Mo3NbN4 (P4/mmm)

This crystal was derived from Ti3NbN4 (P4/mmm; itself made from TiN by substitution) by replacing Ti by Mo.

How was it computed?
r2SCAN: meta-GGA DFT (our DFT code), gave the structure
PBEsol: plane-wave DFT (our DFT code), relaxed for itself
PET-OMat-S: machine-learned potential, relaxed for itself
r2SCAN+D3(BJ)-ATM: meta-GGA DFT (our DFT code), relaxed for itself

Computing times, on virtual CPUs of a shared Intel Xeon (Granite Rapids) server
Method | k-points | One run
r2SCAN (our DFT code) | 13×13×5 | 55 s on 1 CPU
r2SCAN (GPAW) | 13×13×5 | not given
PBEsol (our DFT code) | 13×13×5 | 39 s on 1 CPU
r2SCAN+D3(BJ)-ATM (our DFT code) | 13×13×5 | 23 s on 1 CPU
PET-OMat-S | n/a | under 1 s on 1 CPU
One run is the wall time to compute the 8-atom cell from scratch, at fixed geometry with those k-points, plus any analysis of its bands, orbitals and charges, which differs between methods.

A machine-learned potential finds that this structure, once disturbed, distorts and gains at least 192 meV per atom. The density of states is a broadened average over interpolated bands, and can be 20% or more from the value at the Fermi level itself.

Where are the atoms?
The crystal is tetragonal (P4/mmm). Its primitive cell in fractional coordinates:
a, b, c = 3.076, 3.076, 8.674 Å; α, β, γ = 90°, 90°, 90°
N 0 0 0
N 0.5 0.5 0.2468
N 0 0 0.5
N 0.5 0.5 0.7532
Mo 0 0 0.7511
Mo 0.5 0.5 0
Mo 0 0 0.2489
Nb 0.5 0.5 0.5

What is known of its stability?
At 0 K, PBEsol finds it unstable, with imaginary vibration at the zone centre (down to 326i cm⁻¹).

What does the calculation predict?
Property | r2SCAN | PBEsol | PET-OMat-S | r2SCAN+D3(BJ)-ATM
Formation energy (eV/atom) | −0.352 | −0.454 | −0.316 | −0.396
Volume per atom (Å³) | 10.26 | 10.04 | 10.42 | 10.20
Density of states at E_F (states/eV per atom) | 0.68 | 0.65 | n/a | 0.67
Highest phonon at Γ (cm⁻¹) | n/a | 575 | 536 | n/a

It has no band gap in r2SCAN, and the states at the Fermi level are mainly Mo d.